Relaxed structures: Zr5Ga2Sb

One point defect at a time was put into Zr5Ga2Sb: Zr-on-Ga antisite; Ga-on-Zr antisite (11-fold site). The perfect cell has 32 atoms. Its lattice was held, and the atoms relaxed.

Zr5Ga2Sb (Fmmm), relaxed in r2SCAN:
{"group": "Fmmm", "cell": {"a": 10.28, "b": 10.28, "c": 12.624}, "sites": [["Ga", "8g", 0.1343, 0, 0.5], ["Ga", "8h", 0, 0.1351, 0], ["Sb", "8f", 0.25, 0.25, 0.25], ["Zr", "8e", 0.25, 0.25, 0], ["Zr", "16m", 0, 0.1598, 0.3511], ["Zr", "16n", 0.1611, 0, 0.148]]}

Zr5Ga2Sb (Fmmm), relaxed in PBEsol:
{"group": "Fmmm", "cell": {"a": 10.186, "b": 10.186, "c": 12.458}, "sites": [["Ga", "8g", 0.1348, 0, 0.5], ["Ga", "8h", 0, 0.1344, 0], ["Sb", "8f", 0.25, 0.25, 0.25], ["Zr", "8e", 0.25, 0.25, 0], ["Zr", "16m", 0, 0.1606, 0.3508], ["Zr", "16n", 0.1601, 0, 0.1496]]}

A neutral Zr-on-Ga antisite in Zr5Ga2Sb (Fmmm), 32-atom cell, relaxed in r2SCAN:
{"group": "Cmm2", "cell": {"a": 10.28, "b": 12.624, "c": 10.28}, "sites": [["Ga", "2a", 0, 0, 0.1125], ["Ga", "2a", 0, 0, 0.3831], ["Ga", "2b", 0, 0.5, 0.6118], ["Ga", "4d", 0.1308, 0, 0.7509], ["Ga", "4d", 0.1326, 0.5, 0.2494], ["Sb", "4c", 0.25, 0.25, 0.0017], ["Sb", "4c", 0.25, 0.25, 0.4971], ["Zr", "2b", 0, 0.5, 0.8909], ["Zr", "4d", 0.2481, 0.5, 0.9991], ["Zr", "4d", 0.2496, 0, 0.5006], ["Zr", "4e", 0, 0.1471, 0.5888], ["Zr", "4e", 0, 0.155, 0.9081], ["Zr", "4e", 0, 0.3412, 0.1063], ["Zr", "4e", 0, 0.3488, 0.4078], ["Zr", "8f", 0.1628, 0.1465, 0.2487], ["Zr", "8f", 0.1632, 0.3497, 0.7469]]}

A neutral Zr-on-Ga antisite in Zr5Ga2Sb (Fmmm), 32-atom cell, relaxed in PBEsol:
{"group": "Cmm2", "cell": {"a": 10.186, "b": 12.458, "c": 10.186}, "sites": [["Ga", "2a", 0, 0, 0.112], ["Ga", "2a", 0, 0, 0.3831], ["Ga", "2b", 0, 0.5, 0.6119], ["Ga", "4d", 0.1309, 0, 0.751], ["Ga", "4d", 0.1331, 0.5, 0.2497], ["Sb", "4c", 0.25, 0.25, 0.0013], ["Sb", "4c", 0.25, 0.25, 0.4969], ["Zr", "2b", 0, 0.5, 0.8917], ["Zr", "4d", 0.2484, 0.5, 0.9995], ["Zr", "4d", 0.2494, 0, 0.5005], ["Zr", "4e", 0, 0.1482, 0.5886], ["Zr", "4e", 0, 0.1556, 0.908], ["Zr", "4e", 0, 0.3405, 0.1063], ["Zr", "4e", 0, 0.3481, 0.408], ["Zr", "8f", 0.1625, 0.1474, 0.2487], ["Zr", "8f", 0.1631, 0.3492, 0.7467]]}

A neutral Ga-on-Zr antisite (11-fold site) in Zr5Ga2Sb (Fmmm), 32-atom cell, relaxed in r2SCAN:
32
Lattice="-3.6347 3.6347 -6.3119 3.6347 -3.6347 -6.3119 -7.2693 -7.2693 0" pbc="T T T"
Zr -3.639 -3.616 -12.587
Zr -2.334 -1.169 -10.775
Zr -4.746 -6.128 -10.747
Sb -7.221 -7.266 -9.458
Sb -3.539 -3.668 -9.447
Zr -4.856 -1.221 -8.401
Zr -4.767 -8.402 -8.153
Zr -6.057 -4.766 -8.207
Zr -2.472 1.163 -8.241
Zr -2.447 -6.082 -8.126
Zr -1.153 -2.472 -8.143
Ga -8.235 -4.601 -6.358
Ga -6.256 -2.622 -6.374
Ga -2.711 -0.964 -6.387
Ga -4.599 0.924 -6.387
Ga -2.639 -8.259 -6.304
Zr -7.274 -7.263 -6.313
Ga -4.624 -6.274 -6.304
Zr -10.897 -3.639 -6.313
Zr -3.616 -3.639 -6.275
Ga 0.991 -2.644 -6.317
Ga -0.967 -4.602 -6.169
Zr -4.843 -8.478 -4.455
Zr -1.169 -2.334 -4.464
Zr -4.802 -1.168 -4.473
Zr -2.471 1.164 -4.467
Zr -6.128 -4.746 -4.435
Ga -2.836 -6.471 -4.205
Sb -7.266 -7.221 -3.146
Sb -3.668 -3.539 -3.135
Zr -4.766 -6.057 -1.895
Zr -2.472 -1.153 -1.831

A neutral Ga-on-Zr antisite (11-fold site) in Zr5Ga2Sb (Fmmm), 32-atom cell, relaxed in PBEsol:
32
Lattice="-3.6013 3.6013 -6.2291 3.6013 -3.6013 -6.2291 -7.2026 -7.2026 0" pbc="T T T"
Zr -3.603 -3.59 -12.426
Zr -4.694 -6.08 -10.594
Zr -2.312 -1.165 -10.614
Sb -7.152 -7.202 -9.331
Sb -3.51 -3.634 -9.322
Zr -4.805 -1.204 -8.303
Zr -6.006 -4.717 -8.12
Zr -2.448 1.154 -8.145
Zr -4.731 -8.333 -8.047
Zr -2.425 -6.027 -8.017
Zr -1.131 -2.461 -8.044
Ga -8.161 -4.56 -6.279
Ga -6.198 -2.597 -6.296
Ga -2.685 -0.959 -6.309
Ga -4.56 0.916 -6.309
Ga -2.612 -8.2 -6.226
Ga -4.598 -6.214 -6.226
Zr -3.59 -3.603 -6.197
Ga 0.98 -2.621 -6.214
Zr -0.012 0.004 -6.226
Zr -3.598 3.59 -6.226
Ga -0.969 -4.571 -6.062
Zr -4.788 -8.389 -4.381
Zr -6.08 -4.694 -4.365
Zr -1.165 -2.312 -4.385
Zr -4.76 -1.159 -4.406
Zr -2.448 1.153 -4.401
Ga -2.768 -6.369 -4.194
Sb -7.202 -7.152 -3.101
Sb -3.634 -3.51 -3.093
Zr -4.717 -6.006 -1.891
Zr -2.461 -1.131 -1.815
